Lu3Mn2O7 (I4/mmm)

The starting structure is that of Sr3Ti2O7 (I4/mmm), with Ti replaced by Mn, and Sr replaced by Lu.

VASP relaxed the atoms and the lattice in PBE+U, with PBE PAW potentials (O, Mn_pv, Lu_3), a 520 eV cutoff, Gaussian smearing of 0.05 eV, U = 3.9 eV on Mn d and 6×6×6 k-points along the computed cell's own vectors. r2SCAN was run once at that geometry, with no U, from the same starting spins. The spins are collinear and spin–orbit coupling is left out, so no moment has an orbital part. An atom's moment is the part within a sphere round it, so the atoms' moments needn't add up to the cell's. In a test, such moments on V to Ni lay typically 0.2 to 0.4 μB from measured ordered moments. In a test, a search of spin orders like the one below ended with antiparallel spins for three in four known antiferromagnets, and with parallel ones for seven in eight ferromagnets.

Computing times, on virtual CPUs of a shared Intel Xeon server
Method | k-points | Work | Runs | Total CPU time
PBE+U (VASP) | 6×6×6 | 1 cell of 12 atoms, relaxed | 8 | 3.6 h
r2SCAN (VASP) | 6×6×6 | 1 cell of 12 atoms, fixed geometry | 1 | 30 min
A total includes any relaxation, mostly from another method's geometry, and further runs for band edges, spin states, other properties or references, whose cells and meshes can differ.

A machine-learned potential finds that the relaxed structure, once disturbed, distorts and gains about 326 meV per atom or more. With the Lu_3 pseudopotential, Lu's bonds to O and F come out up to about 1% shorter than in all-electron runs with the same functional, and volumes up to 4% smaller. In a metal, r2SCAN tends to overstate moments. The PBE+U formation energy is against the pure elements, each relaxed by the same method but with no U on Mn. It includes the fitted corrections of Wang et al. (2021) that the Materials Project uses: −0.687 eV for each O and −1.668 eV for each Mn. In a test on known compounds, such values lay typically 0.05 eV per atom from measured enthalpies, and over 0.18 in one case of ten. It doesn't show whether the crystal is stable against other compounds.

The crystal is tetragonal (I4/mmm). Its 12-atom cell in JSON:
{"lattice_angstrom": [[0.0, -3.8556, 0.0], [-3.8556, 0.0, 0.0], [1.9278, -1.9278, -9.7904]], "species": ["O", "O", "O", "O", "O", "O", "O", "Mn", "Mn", "Lu", "Lu", "Lu"], "fractional": [[0.3941, 0.1059, 0.2118], [0.7861, 0.2139, 0.4277], [0.0, 0.0, 0.0], [0.1059, 0.3941, 0.7882], [0.6059, 0.8941, 0.7882], [0.8941, 0.6059, 0.2118], [0.2139, 0.7861, 0.5723], [0.1045, 0.8955, 0.7909], [0.8955, 0.1045, 0.2091], [0.3191, 0.6809, 0.3618], [0.5, 0.5, 0.0], [0.6809, 0.3191, 0.6382]]}

Spin moments in μB, in the same order of atoms:
PBE+U: 0.01 0.04 0.05 0.01 0.01 0.01 0.04 4.19 4.19 0.02 0.04 0.02
r2SCAN: 0.05 0.06 0.08 0.05 0.05 0.05 0.06 4.04 4.04 0.03 0.02 0.03

Net spin moment of the 12-atom cell: PBE+U gives 8.95 μB, r2SCAN gives 8.89 μB
Formation energy: PBE+U gives −2.864 eV/atom
Volume: PBE+U gives 12.13 Å³ per atom

In PBE+U the state given has parallel spins, and no gap or one of under 0.1 eV. Its spins started with sizes of 5 μB on Mn. The crystal was first relaxed from a start with parallel spins, and two other patterns of signs were then tried at that geometry. The first state is the one given. The nearest other had antiparallel spins that cancel, and lay within 1 meV per atom of Mn of it, above or below. So small a difference leaves the true order open. The relaxation kept the symmetry of the atoms and their starting spins. Any distortions of under 0.02 Å were then averaged out.